Relaxed structures: VTaNbC3

Films of VTaNbC3 with (110) faces were cut to different thicknesses. Each has the bulk's composition, and bare surfaces. The in-plane lattice was held at the bulk's, and all atoms relaxed.

VTaNbC3 (I4mm), relaxed in r2SCAN (VASP):
{"group": "I4mm", "cell": {"a": 3.102, "c": 13.216}, "sites": [["C", "2a", 0, 0, 0.1638], ["C", "2a", 0, 0, 0.5009], ["C", "2a", 0, 0, 0.8351], ["Nb", "2a", 0, 0, 0.3408], ["Ta", "2a", 0, 0, 0.6613], ["V", "2a", 0, 0, 0.9981]]}

The (110) surface of VTaNbC3 (I4mm), 4.4 Å film, relaxed in r2SCAN (VASP):
12
Lattice="6.9627 0.0087 0 -1.387 4.1616 0 0 0 15.1813" pbc="T T F"
C 4.234 1.411 6.518
C 1.356 2.764 6.475
C 5.565 4.167 6.499
Nb 2.039 0.68 6.572
Ta 3.518 3.485 6.574
V -0.679 2.086 6.67
V 0.014 0.005 8.511
Ta 4.212 1.404 8.607
Nb 1.346 2.761 8.609
C 2.049 0.683 8.707
C 6.259 2.086 8.683
C 3.54 3.492 8.664

The (110) surface of VTaNbC3 (I4mm), 4.4 Å film, relaxed in PBEsol (Quantum ESPRESSO):
12
Lattice="6.8949 0.0006 0 -1.3783 4.1355 0 0 0 15.1813" pbc="T T F"
C 4.193 1.397 6.495
C 1.334 2.742 6.473
C 5.51 4.134 6.522
Nb 2.032 0.677 6.576
Ta 3.471 3.454 6.582
V -0.68 2.071 6.671
V 0.009 0.003 8.51
Ta 4.161 1.387 8.599
Nb 1.343 2.745 8.605
C 2.023 0.674 8.709
C 6.199 2.066 8.66
C 3.503 3.465 8.686

The (110) surface of VTaNbC3 (I4mm), 6.5 Å film, relaxed in r2SCAN (VASP):
18
Lattice="6.9627 0.0087 0 -1.387 4.1616 0 0 0 17.3626" pbc="T T F"
C 4.25 1.416 6.422
C 1.354 2.763 6.396
C 5.565 4.167 6.507
Nb 2.044 0.681 6.601
Ta 3.531 3.489 6.616
V 6.262 2.087 6.725
V 0.074 0.025 8.681
C 2.076 0.692 8.681
Ta 4.186 1.395 8.681
C 6.235 2.078 8.681
Nb 1.31 2.748 8.681
C 3.52 3.485 8.681
V 6.262 2.087 10.638
Ta 3.531 3.489 10.747
Nb 2.044 0.681 10.761
C 4.25 1.416 10.941
C 5.565 4.167 10.856
C 1.354 2.763 10.966

The (110) surface of VTaNbC3 (I4mm), 6.5 Å film, relaxed in PBEsol (Quantum ESPRESSO):
18
Lattice="6.8949 0.0006 0 -1.3783 4.1355 0 0 0 17.3626" pbc="T T F"
C 4.204 1.401 6.428
C 1.334 2.742 6.406
C 5.509 4.134 6.528
Nb 2.032 0.677 6.611
Ta 3.483 3.458 6.622
V 6.201 2.067 6.735
V 0.066 0.022 8.681
C 2.043 0.681 8.681
Ta 4.134 1.378 8.681
C 6.176 2.058 8.681
Nb 1.314 2.735 8.681
C 3.491 3.461 8.681
V 6.201 2.067 10.627
Ta 3.483 3.458 10.74
Nb 2.032 0.677 10.752
C 5.509 4.134 10.834
C 4.204 1.401 10.935
C 1.334 2.742 10.957

The (110) surface of VTaNbC3 (I4mm), 8.7 Å film, relaxed in r2SCAN (VASP):
24
Lattice="6.9627 0.0087 0 -1.387 4.1616 0 0 0 19.5439" pbc="T T F"
C 4.244 1.415 6.444
C 1.351 2.762 6.429
C 5.57 4.169 6.523
Nb 2.047 0.682 6.583
Ta 3.528 3.488 6.598
V 6.265 2.088 6.721
C 2.071 0.69 8.615
C 3.517 3.484 8.63
Ta 4.229 1.41 8.731
C 6.25 2.083 8.665
Nb 1.308 2.748 8.729
V 0.036 0.012 8.772
Nb 2.002 0.667 10.815
V -0.657 2.093 10.772
Ta 3.536 3.49 10.813
C 4.211 1.403 10.914
C 1.377 2.771 10.929
C 5.556 4.164 10.878
V 5.571 4.169 12.823
Ta 4.222 1.407 12.946
C 6.264 2.088 13.021
Nb 1.353 2.763 12.96
C 2.045 0.682 13.115
C 3.551 3.495 13.1

The (110) surface of VTaNbC3 (I4mm), 8.7 Å film, relaxed in PBEsol (Quantum ESPRESSO):
24
Lattice="6.8949 0.0006 0 -1.3783 4.1355 0 0 0 19.5439" pbc="T T F"
C 1.332 2.741 6.445
C 4.199 1.4 6.455
C 5.513 4.135 6.55
Nb 2.034 0.678 6.599
Ta 3.482 3.458 6.611
V 6.201 2.067 6.742
C 2.041 0.68 8.628
C 3.486 3.459 8.64
Ta 4.17 1.39 8.733
C 6.19 2.063 8.677
Nb 1.312 2.735 8.732
V 0.035 0.012 8.776
Nb 2.001 0.667 10.812
V -0.654 2.079 10.768
Ta 3.481 3.458 10.811
C 4.175 1.392 10.904
C 1.352 2.748 10.916
C 5.501 4.131 10.867
V 5.512 4.135 12.801
Ta 4.171 1.39 12.933
Nb 1.344 2.746 12.945
C 6.202 2.067 12.994
C 2.021 0.674 13.099
C 3.51 3.467 13.089
